Monoclinic Cu8TiPt2 from first principles

This crystal was derived from Cu8Al3 (C2/m) by replacing Al by Ti, then replacing 66.7% of the Ti by Pt in an ordered pattern.

Method
We optimised the atoms and lattice with plane-wave r2SCAN in VASP, keeping the symmetry. For comparison we relaxed it with the machine-learned potential PET-OMat-S.

Computing times, on virtual CPUs of a shared Intel Xeon server
Method | k-points | One run
r2SCAN (VASP) | 9×9×4 | not given
r2SCAN (GPAW) | 9×9×4 | 8.5 min on 8 CPUs
PET-OMat-S | n/a | under 1 s on 1 CPU
One run is the wall time to compute the 11-atom cell from scratch, at fixed geometry with those k-points, plus any analysis of its bands, orbitals and charges, which differs between methods.

The density of states is a broadened average over interpolated bands, and can be 20% or more from the value at the Fermi level itself.

Properties
Method | Formation energy (eV/atom) | Volume per atom (Å³) | Bulk modulus (GPa) | Density of states within 0.4 eV of E_F (states/eV per atom)
r2SCAN | −0.161 | 12.68 | n/a | 0.42
PET-OMat-S | −0.148 | 12.99 | 158 | n/a

It has no band gap in r2SCAN.

Stability
At 0 K, PET-OMat-S finds no imaginary vibration in a supercell of 44 atoms. Its r2SCAN energy of mixing from Cu8Ti3 and Cu8Pt3 in the C2/m structure is −44 meV/atom.

Structure
The crystal is monoclinic (Cm). Its primitive cell in fractional coordinates:
a, b, c = 4.505, 4.505, 9.498 Å; α, β, γ = 105.07°, 105.07°, 49.07°
Pt 0.0022 0.0022 0.9994
Pt 0.0816 0.0816 0.6338
Ti 0.9148 0.9148 0.3655
Cu 0.1875 0.1875 0.2712
Cu 0.8118 0.8118 0.7308
Cu 0.2743 0.2743 0.9118
Cu 0.7304 0.7304 0.0896
Cu 0.3543 0.3543 0.5441
Cu 0.641 0.641 0.4549
Cu 0.4608 0.4608 0.1838
Cu 0.5414 0.5414 0.8151